Crystal record: SrCoNi2 (R-3m)

The starting structure is a calculated one from the Alexandria database (agm002332572).

PBEsol: plane-wave DFT (VASP), gave the structure
MACE-MPA-0: machine-learned potential, relaxed for itself
mBEEF: meta-GGA DFT (VASP), at the PBEsol geometry
r2SCAN: meta-GGA DFT (VASP), relaxed for itself

Computing times, on virtual CPUs of a shared Intel Xeon server
Method | k-points | One run
PBEsol (VASP) | 12×12×12 | not given
mBEEF (VASP) | 12×12×12 | not given
r2SCAN (VASP) | 12×12×12 | not given
MACE-MPA-0 | n/a | under 1 s on 1 CPU
PBEsol+DMFT (w2dynamics) | 10×10×10 | 9.1 min on 8 CPUs
One run is the wall time to compute the 4-atom cell from scratch, at fixed geometry with those k-points, plus any analysis of its bands, orbitals and charges, which differs between methods. DMFT's k-points and times are for primitive cells, which can have fewer atoms, and one run covers its bands and all the iterations of its loop.

The Fermi velocity is from interpolated bands, which at times puts it 10 to 20% too low. mBEEF is a meta-GGA that was fitted to molecules, solids and adsorption together. The density of states is a broadened average over interpolated bands, and can be 20% or more from the value at the Fermi level itself. Bulk SrCoNi2 was computed with parallel spins. At its relaxed geometry under PBEsol, the lower of two antiparallel starts ends within 15 meV per magnetic atom, so the true order is left open.

The crystal is trigonal, R-3m (No. 166, hexagonal axes), with a = 4.007 Å, c = 15.394 Å. Its sites are Co 3b (0, 0, 1/2); Ni 6c (0, 0, 0.1865); Sr 3a (0, 0, 0).

Property | PBEsol | MACE-MPA-0 | mBEEF | r2SCAN
Formation energy (eV/atom) | 0.059 | 0.012 | n/a | 0.001
Spin moment per atom (μB) | 0.53 | n/a | 0.60 | 0.62
Volume per atom (Å³) | 17.84 | 19.13 | n/a | 18.60
Bulk modulus (GPa) | n/a | 72 | n/a | n/a
Density of states at E_F (states/eV per atom) | 1.01 | n/a | 0.80 | 0.88
Highest phonon at Γ (cm⁻¹) | n/a | 241 | n/a | n/a
Mean Fermi velocity (10⁵ m/s) | 2.5 | n/a | 3.9 | 3.4

It has no band gap in PBEsol, and the states at the Fermi level are mainly Ni d and Co d. Local-orbital LDA in the program SIESTA disagrees on the density of states at E_F, giving 1.27 states/eV per atom. Dynamical mean-field theory (PBEsol+DMFT in w2dynamics; U = 7.3 eV and J = 0.88 eV on Co d; U = 8.5 eV and J = 0.93 eV on Ni d) describes the paramagnet at 600 K. Such results depend on U and J. The paramagnet is a metal whose quasiparticles are damped, so its mass enhancement is rough. It has a mass enhancement of 3.6 and unscreened d moments of up to 1.2 μB.

At 0 K, local-orbital LDA in the program SIESTA finds no imaginary vibration at the zone centre. In PBEsol it is unstable against its elements.